Relaxed structures: CuGaW2O8

In CuGaW2O8, one O atom in 16 (site 4 of 4) was replaced by N, F or P. All runs used one cell of 24 atoms, in which the atoms and the lattice relaxed.

N substituting for O (site 4 of 4) in CuGaW2O8 (P2), 1 in 16, spin-polarized, relaxed in PBEsol:
24
Lattice="-4.5253 0.0325 -4.9009 4.6473 0.0592 -4.9233 4.5705 -5.6537 0.0407" pbc="T T T"
O 1.307 -2.023 -8.997
O 3.457 -3.407 -8.071
Ga 2.389 -1.803 -7.358
W 4.616 -4.566 -7.284
O 1.296 -3.434 -6.656
O 5.85 -3.433 -6.592
O 1.121 -0.584 -6.497
O 3.616 -4.933 -5.764
O -1.133 -2.054 -5.753
O 3.479 -1.98 -5.743
Cu 2.285 -3.682 -4.877
Cu 6.941 -3.729 -4.905
W 0.115 -1.025 -4.881
W 4.676 -0.905 -4.9
N 1.264 -2.16 -4.12
O 5.586 -5.051 -3.993
O 0.989 -5.054 -3.937
O -1.013 -0.63 -3.298
O 3.562 -0.605 -3.334
O 3.433 -3.477 -3.158
Ga 2.308 -1.888 -2.473
W 4.605 -4.638 -2.428
O 1.101 -0.623 -1.557
O 3.632 -5.032 -0.85

F substituting for O (site 4 of 4) in CuGaW2O8 (P2), 1 in 16, spin-polarized, relaxed in PBEsol:
24
Lattice="-4.5651 0.0225 -4.9984 4.6328 -0.0351 -4.97 4.6343 -5.6464 0.0075" pbc="T T T"
O 1.257 -2.089 -9.139
O 3.492 -3.497 -8.182
W 4.732 -4.645 -7.535
Ga 2.353 -1.937 -7.462
O 1.264 -3.484 -6.765
O 1.113 -0.653 -6.636
O 3.665 -5.074 -5.952
O -1.164 -2.088 -5.753
O 3.418 -2.133 -5.772
W -0.043 -0.836 -5.052
Cu 2.421 -3.849 -5.015
W 4.632 -1.033 -4.98
Cu 6.973 -3.832 -4.939
O 5.625 -5.065 -4.076
O 1.045 -5.01 -4.131
F 1.252 -2.066 -4.093
O 3.553 -0.697 -3.37
O -1.047 -0.659 -3.329
O 3.425 -3.499 -3.195
W 4.616 -4.668 -2.475
Ga 2.387 -1.918 -2.404
O 1.261 -3.458 -1.786
O 1.085 -0.686 -1.606
O 3.673 -5.057 -0.886

P substituting for O (site 4 of 4) in CuGaW2O8 (P2), 1 in 16, spin-polarized, relaxed in PBEsol:
24
Lattice="-4.5062 0.0171 -4.6368 4.9767 0.2015 -4.9781 4.6397 -6.6376 -0.0477" pbc="T T T"
O 1.649 -1.929 -8.691
O 3.82 -4.257 -8.06
Ga 2.74 -1.25 -7.264
W 4.938 -5.343 -7.2
O 1.454 -4.454 -6.342
O 6.077 -4.29 -6.336
O 1.355 -0.46 -6.319
O 3.851 -1.877 -5.865
O 3.844 -5.894 -5.774
O -0.958 -1.981 -5.762
Cu 7.232 -4.641 -4.904
W 5.032 -0.81 -4.937
Cu 2.593 -4.544 -4.845
W 0.227 -1.003 -4.822
P 1.375 -2.787 -4.007
O 5.829 -6.149 -3.916
O 1.044 -6.091 -3.721
O 3.821 -0.467 -3.48
O 3.728 -4.409 -3.341
O -0.933 -0.589 -3.275
Ga 2.48 -1.442 -2.561
W 4.752 -5.539 -2.445
O 1.17 -0.601 -1.456
O 3.688 -6.036 -0.967
